Relaxed structures: TaNiSi

Films of TaNiSi with (100) faces were cut to different thicknesses. Each has the bulk's composition, and bare surfaces. Indices refer to the conventional cell of the ordered crystal (Pnma). The in-plane lattice was held at the bulk's, and all atoms relaxed.

TaNiSi (Pnma), relaxed in r2SCAN+SOC:
{"group": "Pnma", "cell": {"a": 6.18, "b": 3.665, "c": 7.012}, "sites": [["Ni", "4c", 0.1553, 0.25, 0.4302], ["Si", "4c", 0.2176, 0.75, 0.6151], ["Ta", "4c", 0.0168, 0.25, 0.8235]]}

The (100) surface of TaNiSi (Pnma), 6.2 Å film, relaxed in r2SCAN:
12
Lattice="3.6661 0 0 0 7.013 0 0 0 18.7572" pbc="T T F"
Si 0.917 2.808 6.528
Ni 2.75 3.907 7.091
Ta 2.75 1.222 7.676
Ta 0.917 5.755 7.92
Ni 0.917 3.008 8.845
Si 2.75 4.34 9.263
Si 0.917 0.833 9.495
Ni 2.75 6.514 9.912
Ta 2.75 2.248 10.837
Ta 0.917 4.729 11.081
Ni 0.917 0.4 11.666
Si 2.75 6.314 12.229

The (100) surface of TaNiSi (Pnma), 6.2 Å film, relaxed in PBEsol:
12
Lattice="3.6637 0 0 0 6.9929 0 0 0 18.7572" pbc="T T F"
Si 0.916 2.781 6.536
Ni 2.748 3.904 7.079
Ta 2.748 1.217 7.696
Ta 0.916 5.746 7.93
Ni 0.916 3.002 8.846
Si 2.748 4.33 9.252
Si 0.916 0.833 9.505
Ni 2.748 6.498 9.911
Ta 2.748 2.249 10.827
Ta 0.916 4.714 11.062
Ni 0.916 0.407 11.678
Si 2.748 6.277 12.222

The (100) surface of TaNiSi (Pnma), 9.2 Å film, relaxed in r2SCAN:
18
Lattice="3.6661 0 0 0 7.013 0 0 0 21.8348" pbc="T T F"
Si 0.917 2.772 6.509
Ni 2.75 3.873 7.047
Ta 2.75 1.204 7.706
Ta 0.917 5.787 7.919
Ni 0.917 3.007 8.82
Si 2.75 4.37 9.203
Si 0.917 0.808 9.542
Ni 2.75 6.534 9.988
Ta 2.75 2.28 10.795
Ta 0.917 4.733 11.039
Ni 0.917 0.479 11.846
Si 2.75 6.205 12.293
Si 0.917 2.643 12.632
Ni 2.75 4.006 13.015
Ta 2.75 1.226 13.915
Ta 0.917 5.809 14.129
Ni 0.917 3.14 14.788
Si 2.75 4.242 15.326

The (100) surface of TaNiSi (Pnma), 9.2 Å film, relaxed in PBEsol:
18
Lattice="3.6637 0 0 0 6.9929 0 0 0 21.8348" pbc="T T F"
Si 0.916 2.746 6.526
Ni 2.748 3.87 7.052
Ta 2.748 1.194 7.721
Ta 0.916 5.771 7.931
Ni 0.916 3 8.833
Si 2.748 4.356 9.21
Si 0.916 0.805 9.549
Ni 2.748 6.515 9.988
Ta 2.748 2.271 10.796
Ta 0.916 4.722 11.039
Ni 0.916 0.478 11.847
Si 2.748 6.187 12.286
Si 0.916 2.637 12.625
Ni 2.748 3.993 13.002
Ta 2.748 1.222 13.904
Ta 0.916 5.799 14.113
Ni 0.916 3.123 14.783
Si 2.748 4.247 15.308

The (100) surface of TaNiSi (Pnma), 12.3 Å film, relaxed in r2SCAN:
24
Lattice="3.6661 0 0 0 7.013 0 0 0 24.9123" pbc="T T F"
Si 0.917 2.783 6.512
Ni 2.75 3.897 7.023
Ta 2.75 1.211 7.688
Ta 0.917 5.785 7.918
Ni 0.917 3.001 8.826
Si 2.75 4.363 9.188
Si 0.917 0.808 9.533
Ni 2.75 6.544 9.977
Ta 2.75 2.275 10.793
Ta 0.917 4.74 11.021
Ni 0.917 0.477 11.843
Si 2.75 6.193 12.274
Si 0.917 2.687 12.638
Ni 2.75 3.984 13.069
Ta 2.75 1.233 13.891
Ta 0.917 5.781 14.119
Ni 0.917 3.037 14.935
Si 2.75 4.314 15.379
Si 0.917 0.857 15.724
Ni 2.75 6.508 16.086
Ta 2.75 2.279 16.994
Ta 0.917 4.718 17.224
Ni 0.917 0.391 17.889
Si 2.75 6.289 18.401

The (100) surface of TaNiSi (Pnma), 12.3 Å film, relaxed in PBEsol:
24
Lattice="3.6637 0 0 0 6.9929 0 0 0 24.9123" pbc="T T F"
Si 0.916 2.759 6.535
Ni 2.748 3.893 7.037
Ta 2.748 1.202 7.711
Ta 0.916 5.771 7.935
Ni 0.916 2.996 8.845
Si 2.748 4.353 9.202
Si 0.916 0.807 9.548
Ni 2.748 6.526 9.985
Ta 2.748 2.267 10.799
Ta 0.916 4.73 11.026
Ni 0.916 0.477 11.854
Si 2.748 6.177 12.277
Si 0.916 2.68 12.635
Ni 2.748 3.974 13.059
Ta 2.748 1.233 13.886
Ta 0.916 5.764 14.114
Ni 0.916 3.029 14.927
Si 2.748 4.304 15.365
Si 0.916 0.856 15.71
Ni 2.748 6.492 16.067
Ta 2.748 2.275 16.977
Ta 0.916 4.698 17.201
Ni 0.916 0.397 17.875
Si 2.748 6.255 18.378

The (100) surface of TaNiSi (Pnma), 12.3 Å film, relaxed in r2SCAN+SOC:
24
Lattice="3.6653 0 0 0 7.0125 0 0 0 24.9123" pbc="T T F"
Si 0.916 2.782 6.508
Ni 2.749 3.891 7.028
Ta 2.749 1.215 7.693
Ta 0.916 5.784 7.919
Ni 0.916 3.003 8.824
Si 2.749 4.364 9.191
Si 0.916 0.808 9.533
Ni 2.749 6.544 9.979
Ta 2.749 2.276 10.793
Ta 0.916 4.739 11.023
Ni 0.916 0.477 11.842
Si 2.749 6.192 12.275
Si 0.916 2.686 12.637
Ni 2.749 3.983 13.07
Ta 2.749 1.233 13.889
Ta 0.916 5.782 14.119
Ni 0.916 3.037 14.933
Si 2.749 4.315 15.379
Si 0.916 0.858 15.721
Ni 2.749 6.509 16.088
Ta 2.749 2.278 16.993
Ta 0.916 4.721 17.219
Ni 0.916 0.385 17.884
Si 2.749 6.288 18.404
